Relaxed structures: NaBiS2

In NaBiS2 at 4.5 GPa, every Bi atom was replaced by As or La. Each began in the structure of NaBiS2, and the atoms and the lattice relaxed at 4.5 GPa within its symmetry.

NaAsS2 (R-3m), at 4.5 GPa, relaxed in PBEsol:
{"group": "R-3m", "cell": {"a": 3.638, "c": 19.217}, "sites": [["As", "3a", 0, 0, 0], ["Na", "3b", 0, 0, 0.5], ["S", "6c", 0, 0, 0.2595]]}

NaLaS2 (R-3m), at 4.5 GPa, relaxed in PBEsol:
{"group": "R-3m", "cell": {"a": 4.114, "c": 18.487}, "sites": [["La", "3a", 0, 0, 0], ["Na", "3b", 0, 0, 0.5], ["S", "6c", 0, 0, 0.251]]}
